Relaxed structures: La2Pd4Sb3As

One point defect at a time was put into La2Pd4Sb3As: Pd vacancy (site 2 of 3); Pd-on-Sb antisite (5-fold site). The perfect cell has 30 atoms. Its lattice was held, and the atoms relaxed.

A neutral Pd vacancy (site 2 of 3) in La2Pd4Sb3As (P-4m2), 30-atom cell, relaxed in r2SCAN:
{"group": "C222", "cell": {"a": 6.582, "b": 19.747, "c": 10.251}, "sites": [["As", "2d", 0, 0, 0.5], ["As", "4h", 0, 0.3339, 0.5], ["La", "4k", 0.25, 0.25, 0.2502], ["La", "8l", 0.2491, 0.0827, 0.7504], ["Pd", "2a", 0, 0, 0], ["Pd", "4g", 0, 0.1663, 0], ["Pd", "4g", 0, 0.3331, 0], ["Pd", "4k", 0.25, 0.25, 0.6145], ["Pd", "8l", 0.2491, 0.0833, 0.3841], ["Sb", "2c", 0, 0.5, 0.5], ["Sb", "4h", 0, 0.1664, 0.5], ["Sb", "4k", 0.25, 0.25, 0.8692], ["Sb", "8l", 0.2431, 0.4187, 0.1274]]}

A neutral Pd vacancy (site 2 of 3) in La2Pd4Sb3As (P-4m2), 30-atom cell, relaxed in PBEsol:
{"group": "C222", "cell": {"a": 6.503, "b": 19.51, "c": 10.189}, "sites": [["As", "2d", 0, 0, 0.5], ["As", "4h", 0, 0.3339, 0.5], ["La", "4k", 0.25, 0.25, 0.2495], ["La", "8l", 0.2478, 0.0832, 0.7493], ["Pd", "2a", 0, 0, 0], ["Pd", "4g", 0, 0.1646, 0], ["Pd", "4g", 0, 0.3328, 0], ["Pd", "4k", 0.25, 0.25, 0.6156], ["Pd", "8l", 0.2497, 0.0833, 0.3818], ["Sb", "2c", 0, 0.5, 0.5], ["Sb", "4h", 0, 0.1662, 0.5], ["Sb", "4k", 0.25, 0.25, 0.8695], ["Sb", "8l", 0.2377, 0.4204, 0.1261]]}

A neutral Pd-on-Sb antisite (5-fold site) in La2Pd4Sb3As (P-4m2), 30-atom cell, relaxed in r2SCAN:
30
Lattice="-4.6544 4.6544 0 0 0 -10.2512 -4.6544 -9.3088 0" pbc="T T T"
Pd -4.672 -9.079 -10.243
Pd -6.769 -6.982 -10.223
Pd -4.654 -4.654 -10.225
Pd -2.54 -2.327 -10.223
Pd -4.637 -0.23 -10.243
Sb -7.022 -4.67 -8.953
Sb -6.941 0.016 -8.953
Sb -2.327 0 -8.956
La -4.654 2.327 -7.788
La -4.658 -6.954 -7.665
La -4.651 -2.355 -7.665
Pd -7.048 -4.678 -6.329
Pd -6.916 0.024 -6.329
Pd -2.327 0 -6.318
As -4.654 -4.654 -5.239
Sb -6.982 -2.327 -5.159
Sb -2.247 -2.311 -5.109
As -4.623 0.002 -5.078
As -0.032 -0.002 -5.078
Sb -2.408 2.311 -5.109
Pd -4.679 -6.933 -4.034
Pd -4.63 -2.376 -4.034
Pd -4.654 2.327 -3.751
La -7.089 -4.723 -2.563
La -6.874 0.068 -2.563
La -2.327 0 -2.466
Sb -4.565 -6.866 -1.442
Sb -4.743 -2.443 -1.442
Pd -4.654 2.327 -1.077
Pd -6.982 -2.327 -0.015

A neutral Pd-on-Sb antisite (5-fold site) in La2Pd4Sb3As (P-4m2), 30-atom cell, relaxed in PBEsol:
30
Lattice="-4.5986 4.5986 0 0 0 -10.1885 -4.5986 -9.1972 0" pbc="T T T"
Pd -6.701 -6.897 -10.175
Pd -4.599 -4.599 -10.152
Pd -2.496 -2.3 -10.175
Sb -6.938 -4.615 -8.89
Sb -6.858 0.016 -8.89
Sb -2.299 0 -8.902
La -4.599 2.299 -7.745
La -4.604 -6.875 -7.618
La -4.593 -2.322 -7.618
Pd -6.961 -4.62 -6.299
Pd -6.835 0.022 -6.299
Pd -2.299 0 -6.298
As -4.599 -4.599 -5.206
Sb -6.898 -2.299 -5.123
Sb -2.219 -2.283 -5.079
Sb -2.379 2.283 -5.079
As -4.569 0.006 -5.048
As -0.03 -0.006 -5.048
Pd -4.624 -6.85 -3.993
Pd -4.574 -2.347 -3.993
Pd -4.599 2.299 -3.714
La -7.01 -4.674 -2.541
La -6.785 0.075 -2.541
La -2.299 0 -2.446
Sb -4.508 -6.781 -1.431
Sb -4.689 -2.416 -1.431
Pd -4.599 2.299 -1.079
Pd -4.613 -8.984 -0.005
Pd -6.898 -2.299 -0.003
Pd -4.584 -0.213 -0.005
